Relaxed structures: LaYNb2O8

One point defect at a time was put into LaYNb2O8: Nb vacancy (site 2 of 2); Nb interstitial. The perfect cell has 24 atoms. Its lattice was held, and the atoms relaxed.

A neutral Nb vacancy (site 2 of 2) in LaYNb2O8 (C2), 24-atom cell, spin-polarized, relaxed in PBE:
23
Lattice="-5.6967 -2.7498 -2.7086 5.6967 -2.7498 -2.7086 0 -4.9658 5.4187" pbc="T T T"
O 2.697 -4.093 -3.689
Nb -1.285 -2.932 -2.67
O -2.489 -4.042 -1.805
O -0.377 -1.656 -1.478
O 0.026 -3.962 -1.359
O -0.501 -6.924 -1.292
O 3.207 -3.94 -0.903
O -3.271 -6.55 -0.718
La 1.472 -7.849 0.001
Y -1.413 -5.233 0.006
Nb 4.411 -5.051 -0.038
La 1.457 -2.616 0
O 3.417 -6.45 0.8
O -3 -3.89 0.981
O -0.501 -8.774 1.294
O 0.448 -5.996 1.269
O -5.249 -6.953 1.442
O 0.026 -1.27 1.36
O -0.377 -3.577 1.478
O -2.28 -6.498 1.911
Y 4.283 -7.715 2.705
Nb 1.303 -5.099 2.71
O 2.426 -6.398 3.428

A neutral Nb interstitial in LaYNb2O8 (C2), 24-atom cell, spin-polarized, relaxed in PBE:
25
Lattice="-5.6967 -2.7498 -2.7086 5.6967 -2.7498 -2.7086 0 -4.9658 5.4187" pbc="T T T"
O -0.371 -4.117 -3.968
O 2.39 -4.148 -3.583
Nb 1.109 -5.471 -2.708
Nb -1.1 -2.811 -2.664
O -2.254 -4.094 -1.652
O -0.371 -6.824 -1.448
O 0.415 -4.23 -1.41
O -5.282 -3.962 -1.298
O -0.411 -1.574 -1.232
O 3.443 -4.097 -1.055
La 1.519 -7.954 0.001
Y -1.467 -5.596 0.038
Nb 4.597 -5.38 -0.044
Nb -1.924 -2.721 0
La 1.59 -2.721 0
O 3.369 -6.471 0.835
O -3.307 -4.044 0.875
O -0.411 -3.868 1.233
O 0.303 -6.428 1.5
O -2.327 -6.687 1.876
O 2.364 -4.029 1.915
Y 4.23 -7.562 2.673
Nb 1.174 -5.204 2.71
O 2.364 -6.379 3.505
O 0.303 -3.98 3.92
